Hexagonal Nb3PbO6 from first principles

This crystal was built from Nb3SnS6 (P6322) by replacing S by O, then replacing Sn by Pb.

Method
r2SCAN: meta-GGA DFT (VASP), gave the structure
MACE-MPA-0: machine-learned potential, relaxed for itself

Computing times, on virtual CPUs of a shared Intel Xeon server
Method | k-points | One run
r2SCAN (VASP) | 7×7×3 | not given
r2SCAN (GPAW) | 7×7×3 | 11 min on 8 CPUs
MS-B86bl (VASP) | 7×7×3 | not given
HSE06 (VASP) | 4×4×2 | not given
MACE-MPA-0 | n/a | under 1 s on 1 CPU
One run is the wall time to compute the 20-atom cell from scratch, at fixed geometry with those k-points, plus any analysis of its bands, orbitals and charges, which differs between methods.

The density of states is a broadened average over interpolated bands, and can be 20% or more from the value at the Fermi level itself.

Structure
Hexagonal, P6322 (No. 182), with a = 5.099 Å, c = 12.836 Å
O 12i (0.0086, 0.3388, 0.4032)
Nb 2a (0, 0, 0), 4f (2/3, 1/3, 0.0051)
Pb 2c (1/3, 2/3, 1/4)

Properties
Property | Method and value
Formation energy (eV/atom) | r2SCAN gives −2.442
Volume per atom (Å³) | r2SCAN gives 14.45, MACE-MPA-0 gives 14.58
Bulk modulus (GPa) | MACE-MPA-0 gives 131
Density of states within 0.4 eV of E_F (states/eV per atom) | r2SCAN gives 0.42

It has no band gap in r2SCAN, and the states at the Fermi level are mainly Nb d.

Stability
At 0 K, MACE-MPA-0 finds no imaginary vibration in a supercell of 80 atoms.